Relaxed structures: PbSi5C4Ge2

In PbSi5C4Ge2, every Pb atom was replaced by Zr or Hf. Each began in the structure of PbSi5C4Ge2, and the atoms and the lattice relaxed within its symmetry.

PbSi5C4Ge2 (P3m1), relaxed in MS1 (VASP):
{"group": "P3m1", "cell": {"a": 3.434, "c": 17.318}, "sites": [["C", "1b", "1/3", "2/3", 0.195], ["C", "1b", "1/3", "2/3", 0.6745], ["C", "1c", "2/3", "1/3", 0.3346], ["C", "1c", "2/3", "1/3", 0.8158], ["Ge", "1a", 0, 0, 0.5065], ["Ge", "1a", 0, 0, 0.9868], ["Pb", "1a", 0, 0, 0.1403], ["Si", "1a", 0, 0, 0.6423], ["Si", "1b", "1/3", "2/3", 0.3012], ["Si", "1b", "1/3", "2/3", 0.7835], ["Si", "1c", "2/3", "1/3", 0.4442], ["Si", "1c", "2/3", "1/3", 0.9253]]}

PbSi5C4Ge2 (P3m1), relaxed in LAK (VASP):
{"group": "P3m1", "cell": {"a": 3.484, "c": 17.486}, "sites": [["C", "1b", "1/3", "2/3", 0.1967], ["C", "1b", "1/3", "2/3", 0.6748], ["C", "1c", "2/3", "1/3", 0.3355], ["C", "1c", "2/3", "1/3", 0.8158], ["Ge", "1a", 0, 0, 0.5055], ["Ge", "1a", 0, 0, 0.9846], ["Pb", "1a", 0, 0, 0.1413], ["Si", "1a", 0, 0, 0.6421], ["Si", "1b", "1/3", "2/3", 0.3015], ["Si", "1b", "1/3", "2/3", 0.783], ["Si", "1c", "2/3", "1/3", 0.4442], ["Si", "1c", "2/3", "1/3", 0.9249]]}

PbSi5C4Ge2 (P3m1), relaxed in HSE12s (our DFT code):
{"group": "P3m1", "cell": {"a": 3.415, "c": 17.268}, "sites": [["C", "1b", "1/3", "2/3", 0.1942], ["C", "1b", "1/3", "2/3", 0.6751], ["C", "1c", "2/3", "1/3", 0.3333], ["C", "1c", "2/3", "1/3", 0.8161], ["Ge", "1a", 0, 0, 0.5064], ["Ge", "1a", 0, 0, 0.9879], ["Pb", "1a", 0, 0, 0.1413], ["Si", "1a", 0, 0, 0.6434], ["Si", "1b", "1/3", "2/3", 0.3004], ["Si", "1b", "1/3", "2/3", 0.7841], ["Si", "1c", "2/3", "1/3", 0.4426], ["Si", "1c", "2/3", "1/3", 0.9253]]}

ZrSi5C4Ge2 (P3m1), unstable to distortion according to a learned potential, relaxed in r2SCAN (our DFT code):
{"group": "P3m1", "cell": {"a": 3.316, "c": 17.934}, "sites": [["C", "1b", "1/3", "2/3", 0.1996], ["C", "1b", "1/3", "2/3", 0.6727], ["C", "1c", "2/3", "1/3", 0.3372], ["C", "1c", "2/3", "1/3", 0.8103], ["Ge", "1a", 0, 0, 0.5092], ["Ge", "1a", 0, 0, 0.9935], ["Si", "1a", 0, 0, 0.642], ["Si", "1b", "1/3", "2/3", 0.3016], ["Si", "1b", "1/3", "2/3", 0.7794], ["Si", "1c", "2/3", "1/3", 0.4409], ["Si", "1c", "2/3", "1/3", 0.9166], ["Zr", "1a", 0, 0, 0.1471]]}

ZrSi5C4Ge2 (P3m1), unstable to distortion according to a learned potential, relaxed in PBEsol (our DFT code):
{"group": "P3m1", "cell": {"a": 3.27, "c": 18.096}, "sites": [["C", "1b", "1/3", "2/3", 0.2007], ["C", "1b", "1/3", "2/3", 0.6725], ["C", "1c", "2/3", "1/3", 0.3368], ["C", "1c", "2/3", "1/3", 0.8088], ["Ge", "1a", 0, 0, 0.5107], ["Ge", "1a", 0, 0, 0.9969], ["Si", "1a", 0, 0, 0.6427], ["Si", "1b", "1/3", "2/3", 0.302], ["Si", "1b", "1/3", "2/3", 0.7784], ["Si", "1c", "2/3", "1/3", 0.4396], ["Si", "1c", "2/3", "1/3", 0.9139], ["Zr", "1a", 0, 0, 0.1472]]}

ZrSi5C4Ge2 (P3m1), unstable to distortion according to a learned potential, relaxed in MS1 (VASP):
{"group": "P3m1", "cell": {"a": 3.31, "c": 17.96}, "sites": [["C", "1b", "1/3", "2/3", 0.2], ["C", "1b", "1/3", "2/3", 0.6727], ["C", "1c", "2/3", "1/3", 0.3375], ["C", "1c", "2/3", "1/3", 0.8099], ["Ge", "1a", 0, 0, 0.5093], ["Ge", "1a", 0, 0, 0.9935], ["Si", "1a", 0, 0, 0.6417], ["Si", "1b", "1/3", "2/3", 0.302], ["Si", "1b", "1/3", "2/3", 0.7793], ["Si", "1c", "2/3", "1/3", 0.4413], ["Si", "1c", "2/3", "1/3", 0.9159], ["Zr", "1a", 0, 0, 0.1469]]}

ZrSi5C4Ge2 (P3m1), unstable to distortion according to a learned potential, relaxed in HSE06 (our DFT code):
{"group": "P3m1", "cell": {"a": 3.309, "c": 17.908}, "sites": [["C", "1b", "1/3", "2/3", 0.1992], ["C", "1b", "1/3", "2/3", 0.6729], ["C", "1c", "2/3", "1/3", 0.3368], ["C", "1c", "2/3", "1/3", 0.8102], ["Ge", "1a", 0, 0, 0.5093], ["Ge", "1a", 0, 0, 0.9934], ["Si", "1a", 0, 0, 0.6425], ["Si", "1b", "1/3", "2/3", 0.3014], ["Si", "1b", "1/3", "2/3", 0.7799], ["Si", "1c", "2/3", "1/3", 0.4405], ["Si", "1c", "2/3", "1/3", 0.9167], ["Zr", "1a", 0, 0, 0.1473]]}

ZrSi5C4Ge2 (P3m1), unstable to distortion according to a learned potential, relaxed in HSE12s (our DFT code):
{"group": "P3m1", "cell": {"a": 3.303, "c": 17.883}, "sites": [["C", "1b", "1/3", "2/3", 0.1994], ["C", "1b", "1/3", "2/3", 0.673], ["C", "1c", "2/3", "1/3", 0.3368], ["C", "1c", "2/3", "1/3", 0.8101], ["Ge", "1a", 0, 0, 0.5094], ["Ge", "1a", 0, 0, 0.9933], ["Si", "1a", 0, 0, 0.6426], ["Si", "1b", "1/3", "2/3", 0.3015], ["Si", "1b", "1/3", "2/3", 0.7798], ["Si", "1c", "2/3", "1/3", 0.4404], ["Si", "1c", "2/3", "1/3", 0.9164], ["Zr", "1a", 0, 0, 0.1475]]}

HfSi5C4Ge2 (P3m1), unstable to distortion according to a learned potential, relaxed in r2SCAN (our DFT code):
{"group": "P3m1", "cell": {"a": 3.308, "c": 17.875}, "sites": [["C", "1b", "1/3", "2/3", 0.1981], ["C", "1b", "1/3", "2/3", 0.673], ["C", "1c", "2/3", "1/3", 0.3362], ["C", "1c", "2/3", "1/3", 0.8111], ["Ge", "1a", 0, 0, 0.509], ["Ge", "1a", 0, 0, 0.9948], ["Hf", "1a", 0, 0, 0.147], ["Si", "1a", 0, 0, 0.6421], ["Si", "1b", "1/3", "2/3", 0.3005], ["Si", "1b", "1/3", "2/3", 0.7801], ["Si", "1c", "2/3", "1/3", 0.4403], ["Si", "1c", "2/3", "1/3", 0.9178]]}

HfSi5C4Ge2 (P3m1), unstable to distortion according to a learned potential, relaxed in PBEsol (our DFT code):
{"group": "P3m1", "cell": {"a": 3.266, "c": 18.035}, "sites": [["C", "1b", "1/3", "2/3", 0.1991], ["C", "1b", "1/3", "2/3", 0.673], ["C", "1c", "2/3", "1/3", 0.3358], ["C", "1c", "2/3", "1/3", 0.8098], ["Ge", "1a", 0, 0, 0.5106], ["Ge", "1a", 0, 0, 0.9977], ["Hf", "1a", 0, 0, 0.1471], ["Si", "1a", 0, 0, 0.643], ["Si", "1b", "1/3", "2/3", 0.3008], ["Si", "1b", "1/3", "2/3", 0.7791], ["Si", "1c", "2/3", "1/3", 0.4388], ["Si", "1c", "2/3", "1/3", 0.9152]]}

HfSi5C4Ge2 (P3m1), unstable to distortion according to a learned potential, relaxed in MS1 (VASP):
{"group": "P3m1", "cell": {"a": 3.295, "c": 17.932}, "sites": [["C", "1b", "1/3", "2/3", 0.1987], ["C", "1b", "1/3", "2/3", 0.6727], ["C", "1c", "2/3", "1/3", 0.3363], ["C", "1c", "2/3", "1/3", 0.8107], ["Ge", "1a", 0, 0, 0.5088], ["Ge", "1a", 0, 0, 0.9968], ["Hf", "1a", 0, 0, 0.1471], ["Si", "1a", 0, 0, 0.6415], ["Si", "1b", "1/3", "2/3", 0.3007], ["Si", "1b", "1/3", "2/3", 0.7796], ["Si", "1c", "2/3", "1/3", 0.4401], ["Si", "1c", "2/3", "1/3", 0.917]]}

HfSi5C4Ge2 (P3m1), unstable to distortion according to a learned potential, relaxed in LAK (VASP):
{"group": "P3m1", "cell": {"a": 3.347, "c": 17.926}, "sites": [["C", "1b", "1/3", "2/3", 0.1981], ["C", "1b", "1/3", "2/3", 0.6736], ["C", "1c", "2/3", "1/3", 0.3362], ["C", "1c", "2/3", "1/3", 0.8117], ["Ge", "1a", 0, 0, 0.5078], ["Ge", "1a", 0, 0, 0.9933], ["Hf", "1a", 0, 0, 0.1476], ["Si", "1a", 0, 0, 0.6419], ["Si", "1b", "1/3", "2/3", 0.3002], ["Si", "1b", "1/3", "2/3", 0.7807], ["Si", "1c", "2/3", "1/3", 0.4403], ["Si", "1c", "2/3", "1/3", 0.9186]]}

HfSi5C4Ge2 (P3m1), unstable to distortion according to a learned potential, relaxed in HSE06 (our DFT code):
{"group": "P3m1", "cell": {"a": 3.302, "c": 17.872}, "sites": [["C", "1b", "1/3", "2/3", 0.1981], ["C", "1b", "1/3", "2/3", 0.6733], ["C", "1c", "2/3", "1/3", 0.336], ["C", "1c", "2/3", "1/3", 0.8109], ["Ge", "1a", 0, 0, 0.5094], ["Ge", "1a", 0, 0, 0.9942], ["Hf", "1a", 0, 0, 0.147], ["Si", "1a", 0, 0, 0.6429], ["Si", "1b", "1/3", "2/3", 0.3004], ["Si", "1b", "1/3", "2/3", 0.7805], ["Si", "1c", "2/3", "1/3", 0.4397], ["Si", "1c", "2/3", "1/3", 0.9176]]}

HfSi5C4Ge2 (P3m1), unstable to distortion according to a learned potential, relaxed in HSE12s (our DFT code):
{"group": "P3m1", "cell": {"a": 3.297, "c": 17.845}, "sites": [["C", "1b", "1/3", "2/3", 0.1984], ["C", "1b", "1/3", "2/3", 0.6734], ["C", "1c", "2/3", "1/3", 0.3361], ["C", "1c", "2/3", "1/3", 0.8108], ["Ge", "1a", 0, 0, 0.5094], ["Ge", "1a", 0, 0, 0.994], ["Hf", "1a", 0, 0, 0.1472], ["Si", "1a", 0, 0, 0.6429], ["Si", "1b", "1/3", "2/3", 0.3006], ["Si", "1b", "1/3", "2/3", 0.7804], ["Si", "1c", "2/3", "1/3", 0.4398], ["Si", "1c", "2/3", "1/3", 0.9173]]}
